Relaxed structures: PtCo2Ni

A uniaxial stress strained PtCo2Ni along [1-100]. Positive strain is tensile. The atoms and the rest of the lattice relaxed, so that the only stress is the imposed one.

PtCo2Ni (P3m1), spin-polarized, relaxed in PW91 (SIESTA):
{"group": "P3m1", "cell": {"a": 2.634, "c": 8.268}, "sites": [["Co", "1b", "1/3", "2/3", 0.6071], ["Co", "1c", "2/3", "1/3", 0.3778], ["Ni", "1b", "1/3", "2/3", 0.1423], ["Pt", "1c", "2/3", "1/3", 0.8729]]}

PtCo2Ni (P3m1), -0.8% uniaxial strain along [1-100], spin-polarized, relaxed in PBEsol (VASP):
{"group": "Cm", "cell": {"a": 4.461, "b": 2.604, "c": 8.15, "beta": 90.03}, "sites": [["Co", "2a", 0.1679, 0.5, 0.6225], ["Co", "2a", 0.3326, 0, 0.3927], ["Ni", "2a", 0.3324, 0, 0.8576], ["Pt", "2a", 0.1671, 0.5, 0.1272]]}

PtCo2Ni (P3m1), -0.8% uniaxial strain along [1-100], spin-polarized, relaxed in PW91 (SIESTA):
{"group": "Cm", "cell": {"a": 4.524, "b": 2.644, "c": 8.279, "beta": 90.01}, "sites": [["Co", "2a", 0.1679, 0.5, 0.3778], ["Co", "2a", 0.3325, 0, 0.607], ["Ni", "2a", 0.3321, 0, 0.1423], ["Pt", "2a", 0.1675, 0.5, 0.8729]]}

PtCo2Ni (P3m1), -1.6% uniaxial strain along [1-100], spin-polarized, relaxed in PBEsol (VASP):
{"group": "Cm", "cell": {"a": 4.425, "b": 2.612, "c": 8.164, "beta": 90.05}, "sites": [["Co", "2a", 0.1691, 0.5, 0.6225], ["Co", "2a", 0.3318, 0, 0.3928], ["Ni", "2a", 0.3315, 0, 0.8575], ["Pt", "2a", 0.1676, 0.5, 0.1272]]}

PtCo2Ni (P3m1), -1.6% uniaxial strain along [1-100], spin-polarized, relaxed in PW91 (SIESTA):
{"group": "Cm", "cell": {"a": 4.488, "b": 2.655, "c": 8.29, "beta": 90.07}, "sites": [["Co", "2a", 0.1698, 0.5, 0.6222], ["Co", "2a", 0.3314, 0, 0.393], ["Ni", "2a", 0.3313, 0, 0.8576], ["Pt", "2a", 0.1675, 0.5, 0.1272]]}

PtCo2Ni (P3m1), -2.4% uniaxial strain along [1-100], spin-polarized, relaxed in PBEsol (VASP):
{"group": "Cm", "cell": {"a": 4.389, "b": 2.621, "c": 8.176, "beta": 90.08}, "sites": [["Co", "2a", 0.1703, 0.5, 0.6225], ["Co", "2a", 0.3311, 0, 0.3928], ["Ni", "2a", 0.3304, 0, 0.8575], ["Pt", "2a", 0.1681, 0.5, 0.1272]]}

PtCo2Ni (P3m1), -2.4% uniaxial strain along [1-100], spin-polarized, relaxed in PW91 (SIESTA):
{"group": "Cm", "cell": {"a": 4.451, "b": 2.665, "c": 8.3, "beta": 90.09}, "sites": [["Co", "2a", 0.171, 0.5, 0.6222], ["Co", "2a", 0.3306, 0, 0.393], ["Ni", "2a", 0.3301, 0, 0.8576], ["Pt", "2a", 0.1682, 0.5, 0.1272]]}

PtCo2Ni (P3m1), -2.4% uniaxial strain along [1-100], other dimensions held, spin-polarized, relaxed in PBEsol (VASP):
{"group": "Cm", "cell": {"a": 4.389, "b": 2.596, "c": 8.136, "beta": 90.0}, "sites": [["Co", "2a", 0.1693, 0.5, 0.3774], ["Co", "2a", 0.3317, 0, 0.6072], ["Ni", "2a", 0.331, 0, 0.1425], ["Pt", "2a", 0.168, 0.5, 0.8729]]}

PtCo2Ni (P3m1), -2.4% uniaxial strain along [1-100], other dimensions held, spin-polarized, relaxed in PW91 (SIESTA):
{"group": "Cm", "cell": {"a": 4.451, "b": 2.633, "c": 8.269, "beta": 90.0}, "sites": [["Co", "2a", 0.1695, 0.5, 0.3777], ["Co", "2a", 0.3319, 0, 0.607], ["Ni", "2a", 0.3308, 0, 0.1423], ["Pt", "2a", 0.1679, 0.5, 0.8731]]}
